Relaxed structures: Hf3Ti4N7

The amount of Pb in Hf3Ti4N7 was varied, by putting it in place of one Hf atom (site 2 of 2) in cells of 42 and 28 atoms. In each cell the atoms and the lattice relaxed.

Hf3Ti4N7 (R-3m), relaxed in r2SCAN:
{"group": "R-3m", "cell": {"a": 3.1, "c": 52.673}, "sites": [["Hf", "3a", 0, 0, 0], ["Hf", "6c", 0, 0, 0.1411], ["N", "3b", 0, 0, 0.5], ["N", "6c", 0, 0, 0.0706], ["N", "6c", 0, 0, 0.217], ["N", "6c", 0, 0, 0.3581], ["Ti", "6c", 0, 0, 0.2848], ["Ti", "6c", 0, 0, 0.4261]]}

Hf3Ti4N7 (R-3m), relaxed in PBEsol:
{"group": "R-3m", "cell": {"a": 3.078, "c": 52.385}, "sites": [["Hf", "3a", 0, 0, 0], ["Hf", "6c", 0, 0, 0.1411], ["N", "3b", 0, 0, 0.5], ["N", "6c", 0, 0, 0.0706], ["N", "6c", 0, 0, 0.2173], ["N", "6c", 0, 0, 0.3583], ["Ti", "6c", 0, 0, 0.2849], ["Ti", "6c", 0, 0, 0.4262]]}

Pb substituting for Hf (site 2 of 2) in Hf3Ti4N7 (R-3m), 11.1% Pb, relaxed in r2SCAN:
42
Lattice="-4.6917 -2.7088 -0.0001 4.692 -2.7093 0 1.5642 0.9031 17.699" pbc="T T T"
Hf -1.563 -2.708 0.025
Hf 1.566 -2.709 0.026
Hf 4.693 -2.708 0.026
N -0.001 -3.616 1.304
N 3.124 -3.611 1.304
N 1.57 -0.9 1.304
Ti -0.001 -1.807 2.529
Ti 1.563 -4.512 2.563
Ti 3.13 -1.809 2.563
N -1.571 -2.713 3.72
N 1.572 -2.713 3.719
N 4.692 -2.7 3.719
Ti 0.001 -3.583 4.881
Ti -1.538 -0.917 4.881
Ti 1.538 -0.918 4.875
N -3.128 -1.806 6.128
N 0 -1.806 6.065
N 3.127 -1.806 6.128
Hf -1.531 -2.69 7.408
Hf 1.53 -2.689 7.408
Hf 0 -0.039 7.408
N 0 -3.701 8.716
N 3.051 -3.568 8.716
N 1.64 -0.859 8.716
Hf -3.13 -1.807 10.15
Hf 3.127 -1.807 10.15
Pb -0.001 -1.807 10.398
N -1.77 -2.828 11.58
N 1.767 -2.828 11.583
N 4.69 -2.474 11.583
Ti 0.003 -3.659 12.909
Ti 3.089 -3.586 12.909
Ti 1.604 -0.88 12.912
N -3.126 -1.806 14.02
N 0.001 -1.806 14
N 3.129 -1.805 14.02
Ti -1.571 -2.713 15.157
Ti 1.572 -2.714 15.158
Ti 4.692 -2.7 15.158
N 0.001 -3.609 16.436
N -1.561 -0.904 16.436
N 1.564 -0.903 16.438

Pb substituting for Hf (site 2 of 2) in Hf3Ti4N7 (R-3m), 11.1% Pb, relaxed in PBEsol:
42
Lattice="-4.6444 -2.6814 -0.0008 4.6442 -2.6811 0.0004 1.5503 0.895 17.6644" pbc="T T T"
Hf -1.549 -2.682 0.022
Hf 1.549 -2.681 0.023
Hf 0.001 0.001 0.023
N 0 -3.578 1.319
N 3.093 -3.574 1.319
N 1.552 -0.892 1.32
Ti 0 -1.787 2.529
Ti 1.547 -4.469 2.551
Ti 3.096 -1.788 2.551
N -1.553 -2.684 3.702
N 1.554 -2.684 3.704
N 4.645 -2.675 3.705
Ti 0 -3.557 4.861
Ti -1.532 -0.903 4.861
Ti 1.534 -0.902 4.861
N -0.001 -1.788 6.036
N -3.095 -1.788 6.092
N 3.097 -1.786 6.093
Hf -1.518 -2.664 7.389
Hf 1.52 -2.663 7.389
Hf 0.002 -0.034 7.389
N 0.001 -3.654 8.68
N 3.028 -3.534 8.68
N 1.618 -0.853 8.679
Hf -3.095 -1.789 10.153
Hf 3.095 -1.786 10.153
Pb 0.001 -1.787 10.295
N -1.688 -2.762 11.626
N 1.691 -2.763 11.624
N 4.645 -2.516 11.624
Ti 0.001 -3.583 12.86
Ti 3.09 -3.57 12.861
Ti 1.558 -0.888 12.865
N -3.094 -1.787 13.992
N 0.002 -1.786 14.01
N 3.098 -1.786 13.993
Ti -1.551 -2.683 15.149
Ti 1.556 -2.684 15.149
Ti 4.645 -2.673 15.15
N 0.002 -3.574 16.388
N -1.546 -0.892 16.388
N 1.551 -0.892 16.39

Pb substituting for Hf (site 2 of 2) in Hf3Ti4N7 (R-3m), 16.7% Pb, relaxed in r2SCAN (doubtful: the cells may differ in a second way, such as a distortion that only some of them made, so their differences needn't come from the stated change):
28
Lattice="3.1081 -0.0005 -0.0657 -1.5536 -2.6919 0.0657 -0.7789 1.3453 -37.0419" pbc="T T T"
N 1.141 0.609 -36.19
Ti -0.386 -0.273 -34.87
N -1.916 -1.156 -33.678
Ti 1.216 0.652 -32.623
N -0.312 -0.23 -31.342
Hf -1.835 -1.109 -29.849
N 1.294 0.697 -28.938
Pb 1.344 0.726 -26.443
N 1.391 0.753 -23.887
Ti -0.149 -0.136 -22.999
N 1.442 -1.012 -21.65
Ti -0.088 -1.895 -20.433
N -0.062 -0.085 -19.245
Hf 1.52 -0.967 -17.966
N -0.006 -1.848 -16.609
Ti 0.02 -0.038 -15.37
N 1.599 -0.921 -14.243
Ti 0.07 -1.804 -13.043
N 0.096 0.006 -11.81
Hf 1.678 -0.876 -10.534
N 0.152 -1.757 -9.153
Hf 0.181 0.055 -7.832
N 1.762 -0.827 -6.553
Ti 0.235 -1.709 -5.269
N 0.259 0.1 -4.127
Ti 1.838 -0.783 -2.984
N 0.311 -1.665 -1.689
Hf -1.215 -2.546 -0.353

Pb substituting for Hf (site 2 of 2) in Hf3Ti4N7 (R-3m), 16.7% Pb, relaxed in PBEsol (doubtful: the cells may differ in a second way, such as a distortion that only some of them made, so their differences needn't come from the stated change):
28
Lattice="3.0866 -0.0004 -0.0652 -1.5429 -2.6733 0.0652 -0.7743 1.3354 -36.7808" pbc="T T T"
N 1.131 0.604 -35.907
Ti -0.385 -0.272 -34.618
N -1.904 -1.149 -33.429
Ti 1.206 0.647 -32.376
N -0.311 -0.229 -31.108
Hf -1.824 -1.103 -29.632
N 1.284 0.692 -28.698
Pb 1.331 0.719 -26.243
N 1.385 0.75 -23.745
Ti -0.14 -0.13 -22.836
N 1.432 -1.005 -21.521
Ti -0.086 -1.882 -20.304
N -0.061 -0.085 -19.136
Hf 1.51 -0.96 -17.853
N -0.006 -1.835 -16.491
Ti 0.02 -0.038 -15.281
N 1.588 -0.915 -14.155
Ti 0.069 -1.792 -12.955
N 0.095 0.005 -11.752
Hf 1.666 -0.87 -10.468
N 0.151 -1.745 -9.09
Hf 0.179 0.054 -7.774
N 1.75 -0.821 -6.488
Ti 0.233 -1.698 -5.232
N 0.257 0.099 -4.09
Ti 1.825 -0.778 -2.949
N 0.308 -1.654 -1.685
Hf -1.208 -2.529 -0.341
